Relaxed structures: TiO2

Superlattices of TiO2 and ZrO2 were built with (100) interfaces. Each has n planes of Ti and then n of Zr, and n was varied. Each stands free: its atoms and lattice relaxed, so the two kinds of layer share one in-plane lattice. The two pure crystals are given unstrained, in the same structure.

ZrTiO4 (Pmn21), 2 + 2 superlattice, relaxed in HSE06 (VASP):
{"group": "Pmn2_1", "cell": {"a": 3.127, "b": 9.86, "c": 5.006}, "sites": [["O", "2a", 0, 0.0177, 0.3361], ["O", "2a", 0, 0.196, 0.6888], ["O", "2a", 0, 0.5245, 0.1629], ["O", "2a", 0, 0.7312, 0.8079], ["Ti", "2a", 0, 0.8975, 0.0467], ["Zr", "2a", 0, 0.3784, 0.4576]]}

ZrTiO4 (Pmn21), 2 + 2 superlattice, relaxed in PBEsol (Quantum ESPRESSO):
{"group": "Pmn2_1", "cell": {"a": 3.114, "b": 9.838, "c": 4.995}, "sites": [["O", "2a", 0, 0.0171, 0.341], ["O", "2a", 0, 0.1976, 0.6922], ["O", "2a", 0, 0.5244, 0.1598], ["O", "2a", 0, 0.7325, 0.8034], ["Ti", "2a", 0, 0.8969, 0.0496], ["Zr", "2a", 0, 0.3781, 0.4539]]}

ZrTiO4 (Pmn21), 2 + 2 superlattice, relaxed in r2SCAN (VASP):
{"group": "Pmn2_1", "cell": {"a": 3.134, "b": 9.853, "c": 4.987}, "sites": [["O", "2a", 0, 0.0134, 0.3639], ["O", "2a", 0, 0.2029, 0.6993], ["O", "2a", 0, 0.5208, 0.1349], ["O", "2a", 0, 0.7378, 0.7994], ["Ti", "2a", 0, 0.8959, 0.0683], ["Zr", "2a", 0, 0.3772, 0.4341]]}

ZrTiO4 (P21/m), 4 + 4 superlattice, relaxed in HSE06 (VASP):
{"group": "P2_1/m", "cell": {"a": 5.019, "b": 3.129, "c": 19.702, "beta": 90.24}, "sites": [["O", "2e", 0.1646, 0.75, 0.375], ["O", "2e", 0.1687, 0.75, 0.8538], ["O", "2e", 0.1878, 0.25, 0.7145], ["O", "2e", 0.1909, 0.25, 0.2487], ["O", "2e", 0.3028, 0.25, 0.9809], ["O", "2e", 0.3198, 0.25, 0.4814], ["O", "2e", 0.3322, 0.75, 0.6077], ["O", "2e", 0.3332, 0.75, 0.1208], ["Ti", "2e", 0.0445, 0.75, 0.6678], ["Ti", "2e", 0.4576, 0.75, 0.4345], ["Zr", "2e", 0.0391, 0.75, 0.1941], ["Zr", "2e", 0.4626, 0.75, 0.9273]]}

ZrTiO4 (P21/m), 4 + 4 superlattice, relaxed in PBEsol (Quantum ESPRESSO):
{"group": "P2_1/m", "cell": {"a": 5.007, "b": 3.115, "c": 19.636, "beta": 90.36}, "sites": [["O", "2e", 0.1531, 0.75, 0.3758], ["O", "2e", 0.1641, 0.75, 0.8541], ["O", "2e", 0.1937, 0.25, 0.25], ["O", "2e", 0.1947, 0.25, 0.7159], ["O", "2e", 0.2989, 0.25, 0.9817], ["O", "2e", 0.3144, 0.25, 0.4826], ["O", "2e", 0.3375, 0.75, 0.1212], ["O", "2e", 0.3435, 0.75, 0.6086], ["Ti", "2e", 0.0529, 0.75, 0.6682], ["Ti", "2e", 0.4498, 0.75, 0.4348], ["Zr", "2e", 0.0436, 0.75, 0.1943], ["Zr", "2e", 0.4591, 0.75, 0.9275]]}

ZrTiO4 (P21/m), 4 + 4 superlattice, relaxed in r2SCAN (VASP):
{"group": "P2_1/m", "cell": {"a": 4.987, "b": 3.137, "c": 19.801, "beta": 90.35}, "sites": [["O", "2e", 0.1536, 0.75, 0.3753], ["O", "2e", 0.1614, 0.75, 0.854], ["O", "2e", 0.1955, 0.25, 0.7163], ["O", "2e", 0.1963, 0.25, 0.25], ["O", "2e", 0.2973, 0.25, 0.9819], ["O", "2e", 0.3127, 0.25, 0.4828], ["O", "2e", 0.3398, 0.75, 0.1209], ["O", "2e", 0.3433, 0.75, 0.6083], ["Ti", "2e", 0.053, 0.75, 0.6685], ["Ti", "2e", 0.45, 0.75, 0.4349], ["Zr", "2e", 0.0471, 0.75, 0.1944], ["Zr", "2e", 0.4554, 0.75, 0.9277]]}

ZrO2 (Pnma), relaxed in HSE06 (VASP):
{"group": "Pnma", "cell": {"a": 10.147, "b": 3.269, "c": 5.215}, "sites": [["O", "4c", 0.0486, 0.75, 0.1704], ["O", "4c", 0.2209, 0.75, 0.786], ["Zr", "4c", 0.1402, 0.25, 0.9938]]}
